Relaxed structures: SnSb

The outermost plane of Sn on both faces of a (100) film of SnSb was replaced by Si, Ge or Pb. The film has 10 atoms in its cell. They relaxed, at the in-plane lattice that an earlier step gave it.

A (100) film of SnSb, about 15 Å thick, relaxed in PBEsol (VASP):
10
Lattice="3.1337 0 0 0 5.9482 0 0 0 24.92" pbc="T T F"
Sb 2.382 0 6.411
Sn 1.953 2.974 6.842
Sn 2.946 0 9.365
Sb 0.561 2.974 9.541
Sb 2.303 0 12.46
Sn 1.598 2.974 12.46
Sb 0.561 2.974 15.379
Sn 2.946 0 15.555
Sn 1.953 2.974 18.078
Sb 2.382 0 18.509

A (100) film of SnSb, about 15 Å thick, with Si for the outermost Sn, relaxed in PBEsol (VASP):
10
Lattice="3.1337 0 0 0 5.9482 0 0 0 24.9829" pbc="T T F"
Sb 2.164 0 6.547
Si 2.112 2.974 7.111
Sn 2.998 0 9.422
Sb 0.548 2.974 9.386
Sb 2.285 0 12.491
Sn 1.655 2.974 12.491
Sn 2.998 0 15.56
Sb 0.548 2.974 15.597
Si 2.112 2.974 17.872
Sb 2.164 0 18.436

A (100) film of SnSb, about 15 Å thick, with Ge for the outermost Sn, relaxed in PBEsol (VASP):
10
Lattice="3.1337 0 0 0 5.9482 0 0 0 24.9829" pbc="T T F"
Sb 2.205 0 6.5
Ge 2.108 2.974 7.056
Sn 2.946 0 9.395
Sb 0.512 2.974 9.426
Sb 2.321 0 12.491
Sn 1.724 2.974 12.491
Sn 2.946 0 15.588
Sb 0.512 2.974 15.557
Ge 2.108 2.974 17.927
Sb 2.205 0 18.483

A (100) film of SnSb, about 15 Å thick, with Pb for the outermost Sn, relaxed in PBEsol (VASP):
10
Lattice="3.1337 0 0 0 5.9482 0 0 0 24.9829" pbc="T T F"
Sb 2.863 0 6.529
Pb 0.943 2.974 6.503
Sn 0.062 0 9.468
Sb 0.714 2.974 9.582
Sb 2.428 0 12.491
Sn 1.726 2.974 12.491
Sb 0.714 2.974 15.401
Sn 0.062 0 15.515
Sb 2.863 0 18.454
Pb 0.943 2.974 18.48
